Zr2VAu (P4/mmm)

This crystal was built from Zr2MoAu (P4/mmm) by replacing Mo by V.

How was it computed?
The geometry is from r2SCAN (VASP, 500 eV cutoff) under symmetry constraints. Single-point runs followed with the hybrid HSE06 (VASP) and RPA@r2SCAN (VASP). Values from PBEsol (VASP) follow a separate relaxation.

Computing times, on virtual CPUs of a shared Intel Xeon server
Method | k-points | One run
r2SCAN (VASP) | 10×10×5 | not given
PBEsol (VASP) | 10×10×5 | not given
SCAN (GPAW) | 10×10×5 | 2.8 min on 2 CPUs
HSE06 (VASP) | 10×10×6 | not given
RPA@r2SCAN (VASP) | n/a | not given
PBEsol+DMFT (w2dynamics) | 16×16×8 | not given
One run is the wall time to compute the 4-atom cell from scratch, at fixed geometry with those k-points, plus any analysis of its bands, orbitals and charges, which differs between methods. HSE06 (VASP) takes its exact exchange from every second k-point along each axis. The RPA's time for a cell covers about twenty starts of its program, on the primitive cell and several k-meshes, which count as one run. DMFT's k-points and times are for primitive cells, which can have fewer atoms, and one run covers its bands and all the iterations of its loop.

r2SCAN: This metal's shear constants change too much with the k-mesh or smearing to give. The RPA's numerical error is about 5 meV per atom in a crystal with a clear gap and 15 in one without, or at times three times that, so it doesn't resolve smaller differences. HSE06 tends to make a metal's bands too wide and its moments too large, so a GGA is often nearer to measurement. The density of states is a broadened average over interpolated bands, and can be 20% or more from the value at the Fermi level itself.

Where are the atoms?
data_Zr2VAu
_symmetry_space_group_name_H-M 'P4/mmm'
_symmetry_Int_Tables_number 123
_cell_length_a 3.338
_cell_length_b 3.338
_cell_length_c 6.795
_cell_angle_alpha 90
_cell_angle_beta 90
_cell_angle_gamma 90
loop_
_atom_site_label
_atom_site_fract_x
_atom_site_fract_y
_atom_site_fract_z
Zr1 0 0 0.2351
V1 0.5 0.5 0
Au1 0.5 0.5 0.5

What does the calculation predict?
Property | Method and value
Formation energy (eV/atom) | r2SCAN gives −0.242, PBEsol gives −0.237, RPA@r2SCAN gives −0.227
Volume per atom (Å³) | r2SCAN gives 18.93, PBEsol gives 18.34
Bulk modulus (GPa) | r2SCAN gives 134, PBEsol gives 140
Density of states at E_F (states/eV per atom) | r2SCAN gives 1.10, HSE06 gives 0.73, PBEsol gives 1.15
Shear modulus (GPa) | PBEsol gives 33
Debye temperature from elasticity (K) | PBEsol gives 236

It has no band gap in r2SCAN, and the states at the Fermi level are mainly V d and Zr d. It has none in HSE06 either. The machine-learned potential MACE-MPA-0 disagrees on the bulk modulus, giving 93 GPa. Dynamical mean-field theory (PBEsol+DMFT in w2dynamics; U = 4.9 eV and J = 0.64 eV on V d) describes the paramagnet at 600 K. Such results depend on U and J. The paramagnet is a metal whose quasiparticles are damped, so its mass enhancement is rough. It has a mass enhancement of 1.6 and unscreened d moments of up to 1.0 μB.

What is known of its stability?
At 0 K, PBEsol finds no imaginary vibration at the zone centre.